Relaxed structures: ZnCr2O4

In ZnCr2O4, one O atom in 16 was replaced by H, N or F. All runs used one cell of 28 atoms, in which the atoms and the lattice relaxed.

H substituting for O in ZnCr2O4 (I41/amd), 1 in 16, spin-polarized, relaxed in PBE (VASP):
28
Lattice="0 4.1969 -4.1969 0.0136 4.1963 4.1963 8.335 0.0134 0.0134" pbc="T T T"
O 5.272 3.053 -3.031
Zn 2.07 2.142 -2.055
O 1.136 5.325 -1.172
O 5.272 1.166 -1.143
O 7.205 3.05 -1.147
Cr 5.206 3.166 -1.031
Cr 3.123 5.313 -1.04
O 3.191 3.318 -0.879
O 5.127 5.149 -0.934
Zn 8.335 4.2 0.004
O 0.98 7.43 0.929
Cr 1.041 1.024 1.024
O 7.377 0.953 0.953
O 5.127 3.263 0.952
O 3.206 5.174 0.977
Cr 7.3 7.349 1.047
O 1.136 3.025 1.128
Cr 3.123 3.157 1.116
Cr 5.206 5.256 1.059
O 3.062 1.165 1.165
O 7.21 5.353 1.156
Zn 6.25 2.107 2.107
Cr 1.065 3.096 3.096
H 3.248 3.055 3.055
O 0.98 5.126 3.234
Cr 7.3 5.244 3.152
O 7.321 3.273 3.273
Zn 4.193 4.173 4.173

N substituting for O in ZnCr2O4 (I41/amd), 1 in 16, spin-polarized, relaxed in PBE (VASP):
28
Lattice="0 4.2084 -4.2084 0.0151 4.2274 4.2274 8.2801 0.0151 0.0151" pbc="T T T"
O 5.255 3.06 -3.035
Zn 2.094 2.144 -2.065
O 7.184 3.056 -1.152
O 1.116 5.366 -1.155
O 5.255 1.173 -1.148
Cr 5.172 3.17 -1.039
Cr 3.092 5.356 -1.017
O 3.194 3.295 -0.913
O 5.093 5.167 -0.921
Zn 8.27 4.226 0.018
Cr 1.041 1.042 1.042
O 7.318 0.956 0.956
O 5.093 3.287 0.958
O 3.173 5.186 0.977
O 0.984 7.486 0.953
Cr 3.092 3.192 1.147
Cr 5.177 5.289 1.08
Cr 7.261 7.392 1.076
O 3.028 1.178 1.178
O 1.116 3.053 1.157
O 7.181 5.392 1.184
Zn 6.202 2.124 2.124
N 3.133 3.017 3.017
Cr 1.072 3.156 3.156
Cr 7.261 5.284 3.183
O 7.334 3.289 3.289
O 0.984 5.162 3.277
Zn 4.116 4.218 4.218

F substituting for O in ZnCr2O4 (I41/amd), 1 in 16, spin-polarized, relaxed in PBE (VASP):
28
Lattice="0 4.2557 -4.2557 -0.0132 4.2409 4.2409 8.3297 -0.0132 -0.0132" pbc="T T T"
O 0.959 3.312 -3.304
O 7.219 3.06 -1.195
O 1.095 5.452 -1.175
O 3.208 3.204 -1.052
Cr 5.198 3.168 -1.088
Cr 3.107 5.216 -1.093
O 5.132 5.178 -0.978
O 0.959 0.952 -0.943
Zn -0.007 4.248 -0.008
Zn 4.315 0.143 0.143
O 7.352 0.93 0.93
O 5.132 3.278 0.922
O 3.193 5.162 0.906
Cr 3.107 3.162 0.96
Cr 5.194 5.282 1.026
Cr 7.282 7.415 1.043
Cr 1.03 1.071 1.071
O 5.282 7.297 1.149
O 3.037 1.186 1.186
O 1.095 3.081 1.196
O 7.211 5.41 1.154
Zn 6.229 2.097 2.097
Zn 2.053 6.307 2.051
O 5.282 5.405 3.041
Cr 0.941 3.196 3.196
F 3.043 3.207 3.207
Cr 7.282 5.299 3.159
O 7.322 3.275 3.275
